Trigonal Y3GaO6 from first principles

This crystal was built from In3AlO6 (R3; itself made from In2O3 by substitution) by replacing Al by Ga, then replacing In by Y.

Method
Structure relaxed by PBE in the program VASP. Also run on that structure: the hybrid HSE06 (VASP). Relaxed separately: the machine-learned potential MACE-MPA-0+D3(BJ).

Computing times, on virtual CPUs of a shared server
Method | k-points | One run
PBE (VASP) | 6×6×6 | 6.6 min on 1 CPU
r2SCAN (VASP) | 6×6×6 | 7.8 min on 2 CPUs
HSE06 (VASP) | 3×3×3 | 9.3 min on 4 CPUs
MACE-MPA-0+D3(BJ) | n/a | under 1 s on 1 CPU
One run is the wall time to compute the 10-atom cell from scratch, at fixed geometry with those k-points, plus any analysis of its bands, orbitals and charges, which differs between methods.

Properties
Band gap (eV): PBE gives 4.07, HSE06 gives 5.71
Formation energy (eV/atom): PBE gives −3.072, MACE-MPA-0+D3(BJ) gives −3.278
Volume per atom (Å³): PBE gives 13.43, MACE-MPA-0+D3(BJ) gives 13.30
Bulk modulus (GPa): MACE-MPA-0+D3(BJ) gives 147

In PBE the gap is indirect; the valence edge is mainly O p.

Stability
At 0 K, local-orbital PBE in the program CP2K finds no imaginary vibration at the zone centre.

Structure
The crystal is trigonal (R3). Its primitive cell in JSON:
{"lattice_angstrom": [[2.8133, -1.6242, -4.8988], [-2.8133, -1.6242, -4.8988], [0.0, 3.2485, -4.8988]], "species": ["O", "O", "O", "O", "O", "O", "Ga", "Y", "Y", "Y"], "fractional": [[0.2083, 0.9627, 0.5773], [0.5773, 0.2083, 0.9627], [0.9627, 0.5773, 0.2083], [0.7401, 0.0443, 0.4808], [0.0443, 0.4808, 0.7401], [0.4808, 0.7401, 0.0443], [0.8521, 0.8521, 0.8521], [0.3585, 0.3585, 0.3585], [0.1392, 0.1392, 0.1392], [0.6366, 0.6366, 0.6366]]}